Relaxed structures: WMo2

In WMo2, every W atom was replaced by Co, Nb or Ru. Each began in the structure of WMo2, and the atoms and the lattice relaxed within its symmetry.

WMo2 (Fmmm), relaxed in vdW-DF-cx (SIESTA):
{"group": "Fmmm", "cell": {"a": 3.151, "b": 4.46, "c": 13.357}, "sites": [["Mo", "8i", 0, 0, 0.333], ["W", "4a", 0, 0, 0]]}

CoMo2 (Fmmm), relaxed in vdW-DF-cx (SIESTA):
{"group": "Fmmm", "cell": {"a": 3.54, "b": 3.899, "c": 11.849}, "sites": [["Co", "4a", 0, 0, 0], ["Mo", "8i", 0, 0, 0.3463]]}

NbMo2 (Fmmm), relaxed in vdW-DF-cx (SIESTA):
{"group": "Fmmm", "cell": {"a": 3.179, "b": 4.52, "c": 13.46}, "sites": [["Mo", "8i", 0, 0, 0.3305], ["Nb", "4a", 0, 0, 0]]}

RuMo2 (I4/mmm), relaxed in PBEsol (VASP):
{"group": "I4/mmm", "cell": {"a": 2.718, "c": 12.012}, "sites": [["Mo", "4e", 0, 0, 0.342], ["Ru", "2a", 0, 0, 0]]}

RuMo2 (started in I4/mmm), relaxed in vdW-DF-cx (SIESTA):
{"group": "Fmmm", "cell": {"a": 3.853, "b": 3.854, "c": 12.06}, "sites": [["Mo", "8i", 0, 0, 0.3417], ["Ru", "4a", 0, 0, 0]]}

NbMo2 (Fmmm), held on the lattice of WMo2, relaxed in PBEsol (VASP):
{"group": "Fmmm", "cell": {"a": 3.141, "b": 4.444, "c": 13.315}, "sites": [["Mo", "8i", 0, 0, 0.3307], ["Nb", "4a", 0, 0, 0]]}

NbMo2 (Fmmm), held on the lattice of WMo2, relaxed in vdW-DF-cx (SIESTA):
{"group": "Fmmm", "cell": {"a": 3.151, "b": 4.46, "c": 13.357}, "sites": [["Mo", "8i", 0, 0, 0.3307], ["Nb", "4a", 0, 0, 0]]}
